Co6PdFe (Pmm2)

Co6PdFe was modelled from Co6PtNi (Pmm2; itself made from Co3Ni by substitution) by replacing Pt by Pd, then replacing Ni by Fe.

Structure relaxed by PBEsol in the program VASP. Relaxed separately: the machine-learned potential PET-OMat-S.

Computing times, on virtual CPUs of a shared AMD EPYC server
Method | k-points | One run
PBEsol (VASP) | 15×5×9 | not given
PET-OMat-S | n/a | under 1 s on 1 CPU
PBEsol+DMFT (w2dynamics) | 14×8×4 | 20 min on 16 CPUs
One run is the wall time to compute the 8-atom cell from scratch, at fixed geometry with those k-points, plus any analysis of its bands, orbitals and charges, which differs between methods. DMFT's k-points and times are for primitive cells, which can have fewer atoms, and one run covers its bands and all the iterations of its loop.

The density of states is a broadened average over interpolated bands, and can be 20% or more from the value at the Fermi level itself. The spins were started parallel, and another order may lie lower.

data_Co6PdFe
_symmetry_space_group_name_H-M 'Pmm2'
_symmetry_Int_Tables_number 25
_cell_length_a 2.524
_cell_length_b 8.093
_cell_length_c 4.343
_cell_angle_alpha 90
_cell_angle_beta 90
_cell_angle_gamma 90
loop_
_atom_site_label
_atom_site_fract_x
_atom_site_fract_y
_atom_site_fract_z
Co1 0 0.5 0.0012
Co2 0 0.2574 0.3396
Co3 0.5 0.5 0.4973
Co4 0.5 0.2625 0.8316
Fe1 0.5 0 0.4975
Pd1 0 0 0.9948

Property | Method and value
Formation energy (eV/atom) | PBEsol gives 0.056, PET-OMat-S gives 0.034
Spin moment per atom (μB) | PBEsol gives 1.58
Volume per atom (Å³) | PBEsol gives 11.09, PET-OMat-S gives 11.40
Bulk modulus (GPa) | PET-OMat-S gives 157
Density of states at E_F (states/eV per atom) | PBEsol gives 0.93

It has no band gap in PBEsol, and the states at the Fermi level are mainly Co d. Dynamical mean-field theory (PBEsol+DMFT in w2dynamics; U = 7.3 eV and J = 0.88 eV on Co d; U = 6.6 eV and J = 0.82 eV on Fe d; U = 5.1 eV and J = 0.7 eV on Pd d) describes the paramagnet at 600 K. Such results depend on U and J. The paramagnet is a metal whose carriers scatter off the localised d electrons of Fe, so no mass enhancement is given. It has unscreened d moments of up to 2.2 μB.

At 0 K, PET-OMat-S finds no imaginary vibration in a supercell of 64 atoms. In PBEsol it is unstable against its elements.